Relaxed structures: LaYSc2O6

In LaYSc2O6, every Sc atom was replaced by Al or In. Each began in the structure of LaYSc2O6, and the atoms and the lattice relaxed within its symmetry.

LaYSc2O6 (P4/mmm), unstable to distortion according to a learned potential, relaxed in r2SCAN (VASP):
{"group": "P4/mmm", "cell": {"a": 4.026, "c": 8.048}, "sites": [["La", "1d", 0.5, 0.5, 0.5], ["O", "1a", 0, 0, 0], ["O", "1b", 0, 0, 0.5], ["O", "4i", 0, 0.5, 0.2436], ["Sc", "2g", 0, 0, 0.2466], ["Y", "1c", 0.5, 0.5, 0]]}

LaYAl2O6 (P4/mmm), unstable to distortion according to a learned potential, relaxed in r2SCAN (VASP):
{"group": "P4/mmm", "cell": {"a": 3.734, "c": 7.466}, "sites": [["Al", "2g", 0, 0, 0.2447], ["La", "1d", 0.5, 0.5, 0.5], ["O", "1a", 0, 0, 0], ["O", "1b", 0, 0, 0.5], ["O", "4i", 0, 0.5, 0.2427], ["Y", "1c", 0.5, 0.5, 0]]}

LaYIn2O6 (P4/mmm), unstable to distortion according to a learned potential, relaxed in PBEsol (GPAW):
{"group": "P4/mmm", "cell": {"a": 4.097, "c": 8.19}, "sites": [["In", "2g", 0, 0, 0.2482], ["La", "1d", 0.5, 0.5, 0.5], ["O", "1a", 0, 0, 0], ["O", "1b", 0, 0, 0.5], ["O", "4i", 0, 0.5, 0.2444], ["Y", "1c", 0.5, 0.5, 0]]}

LaYAl2O6 (P4/mmm), held on the lattice of LaYSc2O6, relaxed in r2SCAN (VASP):
{"group": "P4/mmm", "cell": {"a": 4.026, "c": 8.048}, "sites": [["Al", "2g", 0, 0, 0.2395], ["La", "1d", 0.5, 0.5, 0.5], ["O", "1a", 0, 0, 0], ["O", "1b", 0, 0, 0.5], ["O", "4i", 0, 0.5, 0.2403], ["Y", "1c", 0.5, 0.5, 0]]}

LaYAl2O6 (P4/mmm), held on the lattice of LaYSc2O6, relaxed in PBEsol (GPAW):
{"group": "P4/mmm", "cell": {"a": 3.996, "c": 7.989}, "sites": [["Al", "2g", 0, 0, 0.242], ["La", "1d", 0.5, 0.5, 0.5], ["O", "1a", 0, 0, 0], ["O", "1b", 0, 0, 0.5], ["O", "4i", 0, 0.5, 0.2418], ["Y", "1c", 0.5, 0.5, 0]]}
